HfSnGe2O8 (I-4m2)

This crystal was derived from HfZrSi2O8 (I-4m2; itself made from HfSiO4 by substitution) by replacing Si by Ge, then replacing Zr by Sn.

We optimised the atoms and lattice with plane-wave PBE in GPAW, keeping the symmetry. We then ran the hybrid PBE0@PBE (GPAW) on the result. For comparison we relaxed it with the machine-learned potential MACE-MPA-0.

Computing times, on virtual CPUs of a shared server
Method | k-points | One run
PBE (GPAW) | 7×7×7 | 3 min on 4 CPUs
r2SCAN (VASP) | 7×7×7 | not given
PBE0@PBE (GPAW) | 4×4×4 | 9.8 min on 4 CPUs
MACE-MPA-0 | n/a | under 1 s on 1 CPU
One run is the wall time to compute the 12-atom cell from scratch, at fixed geometry with those k-points, plus any analysis of its bands, orbitals and charges, which differs between methods.

The crystal is tetragonal (I-4m2). Its primitive cell in POSCAR format:
HfSnGe2O8
1.0
-3.3602 3.3602 3.1876
3.3602 -3.3602 3.1876
3.3602 3.3602 -3.1876
O Ge Sn Hf
8 2 1 1
Direct
0.1142 0.3006 0.8136
0.0552 0.7438 0.6885
0.0552 0.3667 0.3115
0.4871 0.3006 0.1864
0.6994 0.5129 0.8136
0.6333 0.9448 0.6885
0.2562 0.9448 0.3115
0.6994 0.8858 0.1864
0.25 0.75 0.5
0.5 0.5 0
0.75 0.25 0.5
0 0 0

Hf has 8 O at 2.12 to 2.29 Å; Sn has 8 O at 2.13 to 2.32 Å; Ge has 4 O at 1.77 to 1.78 Å.

Property | Method and value
Band gap (eV) | PBE gives 2.10, PBE0@PBE gives 4.52
Formation energy (eV/atom) | PBE gives −2.003, MACE-MPA-0 gives −2.205
Volume per atom (Å³) | PBE gives 12.00, MACE-MPA-0 gives 11.87
Bulk modulus (GPa) | MACE-MPA-0 gives 191
Harmonic-mean electron mass (m_e) | PBE gives 0.283

In PBE the gap is direct; the valence edge is mainly O p; the conduction edge is mainly Sn s and O s.

At 0 K, MACE-MPA-0 finds no imaginary vibration at the zone centre.